Relaxed structures: Mg3La

In Mg3La, a fraction x of the Mg atoms was replaced by Ag. Every composition used one cell of 4 atoms with 3 of these sites, and the atoms and the lattice relaxed.

Mg2AgLa (Fm-3m), relaxed in PBEsol (VASP):
{"group": "Fm-3m", "cell": {"a": 7.161}, "sites": [["Ag", "4b", 0, 0, 0.5], ["La", "4a", 0, 0, 0], ["Mg", "8c", 0.25, 0.25, 0.25]]}

Mg2AgLa (Fm-3m), relaxed in PBE (GPAW):
{"group": "Fm-3m", "cell": {"a": 7.28}, "sites": [["Ag", "4b", 0, 0, 0.5], ["La", "4a", 0, 0, 0], ["Mg", "8c", 0.25, 0.25, 0.25]]}

Mg2AgLa (Fm-3m), relaxed in r2SCAN (VASP):
{"group": "Fm-3m", "cell": {"a": 7.233}, "sites": [["Ag", "4b", 0, 0, 0.5], ["La", "4a", 0, 0, 0], ["Mg", "8c", 0.25, 0.25, 0.25]]}

MgAg2La (Fm-3m), relaxed in PBEsol (VASP):
{"group": "Fm-3m", "cell": {"a": 7.136}, "sites": [["Ag", "8c", 0.25, 0.25, 0.25], ["La", "4a", 0, 0, 0], ["Mg", "4b", 0, 0, 0.5]]}

Ag3La (Fm-3m), unstable to distortion according to a learned potential, relaxed in PBEsol (VASP):
{"group": "Fm-3m", "cell": {"a": 7.035}, "sites": [["Ag", "4b", 0, 0, 0.5], ["Ag", "8c", 0.25, 0.25, 0.25], ["La", "4a", 0, 0, 0]]}

Ag3La (Fm-3m), unstable to distortion according to a learned potential, relaxed in r2SCAN (VASP):
{"group": "Fm-3m", "cell": {"a": 7.139}, "sites": [["Ag", "4b", 0, 0, 0.5], ["Ag", "8c", 0.25, 0.25, 0.25], ["La", "4a", 0, 0, 0]]}
